Relaxed structures: HfTi3Si4

In HfTi3Si4, every Ti atom was replaced by Zr or Ta. Each began in the structure of HfTi3Si4, and the atoms and the lattice relaxed within its symmetry.

HfTi3Si4 (Pmma), unstable to distortion according to a learned potential, relaxed in LDA (VASP):
{"group": "Pmma", "cell": {"a": 3.644, "b": 7.581, "c": 8.415}, "sites": [["Hf", "2f", 0.25, 0.5, 0.3668], ["Si", "4k", 0.25, 0.2392, 0.6271], ["Si", "4k", 0.25, 0.2466, 0.1199], ["Ti", "2e", 0.25, 0, 0.3699], ["Ti", "2e", 0.25, 0, 0.879], ["Ti", "2f", 0.25, 0.5, 0.8836]]}

HfZr3Si4 (Pmma), held on the lattice of HfTi3Si4, relaxed in LDA (VASP):
{"group": "Pmma", "cell": {"a": 3.643, "b": 7.581, "c": 8.417}, "sites": [["Hf", "2f", 0.25, 0.5, 0.3757], ["Si", "4k", 0.25, 0.2504, 0.1263], ["Si", "4k", 0.25, 0.2517, 0.6237], ["Zr", "2e", 0.25, 0, 0.3753], ["Zr", "2e", 0.25, 0, 0.8747], ["Zr", "2f", 0.25, 0.5, 0.8743]]}
